Triclinic GaSeTe from first principles

This crystal was built from GaSeS (P1) by replacing S by Te.

Our DFT code relaxed the cell in PBEsol, with our DFT code's soft PAW datasets, plane waves to 420 eV, Gaussian smearing of 0.02 eV. That geometry also served for the hybrid HSE06 (VASP). A copy was also relaxed with r2SCAN (our DFT code).

Computing times, on virtual CPUs of a shared Intel Xeon server
Method | k-points | One run
PBEsol (our DFT code) | 6×5×4 | 2 min on 1 CPU
r2SCAN (our DFT code) | 6×5×4 | 1.8 min on 1 CPU
rMGGAC (VASP) | 6×5×4 | not given
HSE06 (VASP) | 4×3×2 | not given
HISS (our DFT code) | 5×4×3 | 1.7 min on 2 CPUs
One run is the wall time to compute the 6-atom cell from scratch, at fixed geometry with those k-points, plus any analysis of its bands, orbitals and charges, which differs between methods. Semilocal runs correct the energies, forces and stresses of HISS (our DFT code) for a coarse k-mesh, and a single run's time leaves them out.

Spin-orbit coupling is left out of the properties listed below, though the crystal holds Te.

The crystal is triclinic, P1 (No. 1), with a = 3.999 Å, b = 6.080 Å, c = 6.916 Å, α = 109.2°, β = 90.3°, γ = 94.6°. Its sites are Te (0.747, 0.557, 0.884), (0.574, 0.127, 0.256); Ga (0.056, 0.991, 0.992), (0.674, 0.569, 0.268); Se (0.186, 0.701, 0.480), (0.038, 0.155, 0.717).

At 0 K, PBEsol finds no imaginary vibration at the zone centre.

Property | Method and value
Band gap (eV) | PBEsol gives 0.55, HSE06 gives 1.20, r2SCAN gives 1.00
Formation energy (eV/atom) | PBEsol gives −0.256, r2SCAN gives −0.340
Volume per atom (Å³) | PBEsol gives 26.37, r2SCAN gives 28.11
Bulk modulus (GPa) | PBEsol gives 35, r2SCAN gives 26
Harmonic-mean hole mass (m_e) | PBEsol gives 0.23, r2SCAN gives 0.35

In PBEsol the gap is nearly direct; the valence edge is mainly Se p and Te p; the conduction edge is mainly Se p, Te p and Ga s. The hybrid HISS in our DFT code disagrees on the band gap, giving 1.85 eV. The machine-learned potential MACE-MPA-0 has no result, as it relaxes the crystal to another structure.